Relaxed structures: P3N5

Films of P3N5 with (100) faces were cut to different thicknesses. Each has the bulk's composition, and bare surfaces. The in-plane lattice was held at the bulk's, and all atoms relaxed.

P3N5 (Imm2), relaxed in PBE+D4 (CP2K):
{"group": "Imm2", "cell": {"a": 2.624, "b": 12.874, "c": 4.374}, "sites": [["N", "2a", 0, 0, 0.0173], ["N", "4d", 0, 0.2783, 0.7169], ["N", "4d", 0, 0.3959, 0.086], ["P", "2b", 0, 0.5, 0.315], ["P", "4d", 0, 0.1808, 0.4486]]}

The (100) surface of P3N5 (Imm2), 3.9 Å film, relaxed in LDA (Quantum ESPRESSO):
24
Lattice="4.3563 0 0 0 12.8046 0 0 0 15.61" pbc="T T F"
N 1.867 0 6.504
P 0.752 1.648 6.518
N 1.481 5.014 6.463
P 0.569 6.402 6.52
N 1.481 7.791 6.463
P 0.752 11.156 6.518
N 3.678 3.694 7.219
N 3.678 9.111 7.219
P 2.875 0 7.805
N 4.015 1.2 7.805
N 1.527 2.534 7.805
P 1.847 4.261 7.805
N 3.904 6.402 7.805
P 1.847 8.543 7.805
N 1.527 10.27 7.805
N 4.015 11.605 7.805
N 3.678 3.694 8.391
N 3.678 9.111 8.391
N 1.867 0 9.106
P 0.752 1.648 9.092
N 1.481 5.014 9.147
P 0.569 6.402 9.09
N 1.481 7.791 9.147
P 0.752 11.156 9.092

The (100) surface of P3N5 (Imm2), 3.9 Å film, relaxed in PBE+D4 (CP2K):
24
Lattice="4.3738 0 0 0 12.8733 0 0 0 15.61" pbc="T T F"
N 1.498 5.032 6.425
N 1.498 7.841 6.425
N 1.908 0 6.474
P 0.762 1.66 6.496
P 0.552 6.437 6.493
P 0.762 11.213 6.496
N 3.683 3.728 7.217
N 3.683 9.145 7.217
P 2.897 0 7.805
N 4.034 1.218 7.805
N 1.539 2.549 7.805
P 1.807 4.307 7.805
N 3.928 6.437 7.805
P 1.807 8.566 7.805
N 1.539 10.325 7.805
N 4.034 11.655 7.805
N 3.683 3.728 8.393
N 3.683 9.145 8.393
N 1.908 0 9.136
P 0.762 1.66 9.114
P 0.552 6.437 9.117
P 0.762 11.213 9.114
N 1.498 5.032 9.185
N 1.498 7.841 9.185

The (100) surface of P3N5 (Imm2), 5.2 Å film, relaxed in r2SCAN (VASP):
32
Lattice="4.4197 0 0 0 12.8997 0 0 0 16.915" pbc="T T F"
N 2.616 5.158 5.793
N 2.616 7.742 5.793
N 4.31 2.993 6.317
N 4.31 9.907 6.317
P 1.89 6.45 6.391
P 3.25 4.063 6.749
P 3.25 8.837 6.749
N 2.803 1.33 7.341
N 0.603 6.45 7.26
N 2.803 11.569 7.341
P 4.312 1.716 7.429
P 4.312 11.184 7.429
N 0.677 0 7.523
P 2.293 0 7.994
N 2.804 4.16 8.206
N 2.804 8.74 8.206
N 0.594 2.29 8.709
N 0.594 10.61 8.709
P 0.083 6.45 8.921
N 2.887 6.45 9.392
P 2.102 4.734 9.486
P 2.102 8.166 9.486
N 0.593 5.12 9.574
N 0.593 7.78 9.574
N 2.813 0 9.655
P 1.04 2.387 10.166
P 1.04 10.513 10.166
P 4.1 0 10.524
N 2.101 3.457 10.598
N 2.101 9.443 10.598
N 0.406 1.292 11.122
N 0.406 11.607 11.122

The (100) surface of P3N5 (Imm2), 5.2 Å film, relaxed in LDA (Quantum ESPRESSO):
32
Lattice="4.3563 0 0 0 12.8046 0 0 0 16.915" pbc="T T F"
N 2.568 5.11 5.776
N 2.568 7.695 5.776
N 4.289 2.961 6.31
N 4.289 9.843 6.31
P 1.854 6.402 6.381
P 3.216 4.024 6.737
P 3.216 8.781 6.737
N 2.739 1.336 7.335
N 0.562 6.402 7.258
N 2.739 11.468 7.335
P 4.264 1.693 7.421
P 4.264 11.111 7.421
N 0.638 0 7.526
P 2.248 0 8.008
N 2.772 4.139 8.198
N 2.772 8.665 8.198
N 0.594 2.263 8.717
N 0.594 10.542 8.717
P 0.07 6.402 8.907
N 2.816 6.402 9.389
P 2.086 4.709 9.494
P 2.086 8.096 9.494
N 0.561 5.066 9.58
N 0.561 7.738 9.58
N 2.74 0 9.657
P 1.038 2.378 10.178
P 1.038 10.426 10.178
P 4.032 0 10.534
N 2.111 3.441 10.605
N 2.111 9.363 10.605
N 0.39 1.293 11.139
N 0.39 11.512 11.139

The (100) surface of P3N5 (Imm2), 5.2 Å film, relaxed in PBE+D4 (CP2K):
32
Lattice="4.3738 0 0 0 12.8733 0 0 0 16.915" pbc="T T F"
N 2.582 5.139 5.737
N 2.582 7.735 5.737
N 4.315 2.995 6.286
N 4.315 9.878 6.286
P 1.866 6.437 6.376
P 3.225 4.055 6.726
P 3.225 8.818 6.726
N 2.748 1.345 7.301
N 0.566 6.437 7.256
N 2.748 11.528 7.301
P 4.276 1.717 7.414
P 4.276 11.156 7.414
N 0.646 0 7.538
P 2.272 0 7.987
N 2.768 4.144 8.194
N 2.768 8.73 8.194
N 0.581 2.293 8.721
N 0.581 10.58 8.721
P 0.085 6.437 8.928
N 2.833 6.437 9.377
P 2.089 4.719 9.501
P 2.089 8.154 9.501
N 0.561 5.091 9.614
N 0.561 7.782 9.614
N 2.753 0 9.659
P 1.039 2.382 10.189
P 1.039 10.492 10.189
P 4.053 0 10.539
N 2.128 3.442 10.629
N 2.128 9.432 10.629
N 0.395 1.298 11.178
N 0.395 11.575 11.178

The (100) surface of P3N5 (Imm2), 6.5 Å film, relaxed in LDA (Quantum ESPRESSO):
40
Lattice="4.3563 0 0 0 12.8046 0 0 0 18.22" pbc="T T F"
N 2.059 0 6.372
P 0.188 2.237 6.538
N 1.828 5.027 6.463
N 1.828 7.778 6.463
P 0.188 10.568 6.538
N 3.504 3.471 6.691
P 1.177 6.402 6.716
N 3.504 9.333 6.691
P 2.853 0 7.739
P 2.351 4.016 7.723
P 2.351 8.789 7.723
N 3.925 1.272 7.83
N 1.239 2.758 7.829
N 4.314 6.402 7.754
N 1.239 10.046 7.829
N 3.925 11.532 7.83
N 2.014 0 9.11
P 0.175 2.287 9.11
N 3.356 3.521 9.11
N 1.764 5.026 9.11
P 0.809 6.402 9.11
N 1.764 7.779 9.11
N 3.356 9.284 9.11
P 0.175 10.518 9.11
N 3.925 1.272 10.39
N 1.239 2.758 10.391
N 1.239 10.046 10.391
N 3.925 11.532 10.39
P 2.853 0 10.481
P 2.351 4.016 10.497
N 4.314 6.402 10.466
P 2.351 8.789 10.497
N 3.504 3.471 11.529
P 1.177 6.402 11.504
N 3.504 9.333 11.529
P 0.188 2.237 11.682
P 0.188 10.568 11.682
N 2.059 0 11.848
N 1.828 5.027 11.757
N 1.828 7.778 11.757

The (100) surface of P3N5 (Imm2), 6.5 Å film, relaxed in PBE+D4 (CP2K):
40
Lattice="4.3738 0 0 0 12.8733 0 0 0 18.22" pbc="T T F"
N 2.142 0 6.319
N 1.812 5.053 6.416
N 1.812 7.821 6.416
P 0.172 2.267 6.494
P 0.172 10.606 6.494
N 3.531 3.547 6.657
P 1.161 6.437 6.697
N 3.531 9.326 6.657
P 2.871 0 7.733
P 2.362 4.053 7.71
N 4.314 6.437 7.749
P 2.362 8.82 7.71
N 3.943 1.289 7.817
N 1.249 2.776 7.812
N 1.249 10.098 7.812
N 3.943 11.584 7.817
N 2.026 0 9.11
P 0.178 2.311 9.11
N 3.371 3.561 9.11
N 1.766 5.061 9.11
P 0.795 6.437 9.11
N 1.766 7.812 9.11
N 3.371 9.312 9.11
P 0.178 10.562 9.11
N 3.943 1.289 10.403
N 1.249 2.776 10.408
N 1.249 10.098 10.408
N 3.943 11.584 10.403
P 2.871 0 10.487
P 2.362 4.053 10.51
N 4.314 6.437 10.471
P 2.362 8.82 10.51
P 1.161 6.437 11.523
N 3.531 3.547 11.563
N 3.531 9.326 11.563
P 0.172 2.267 11.726
P 0.172 10.606 11.726
N 1.812 5.053 11.804
N 1.812 7.821 11.804
N 2.142 0 11.901
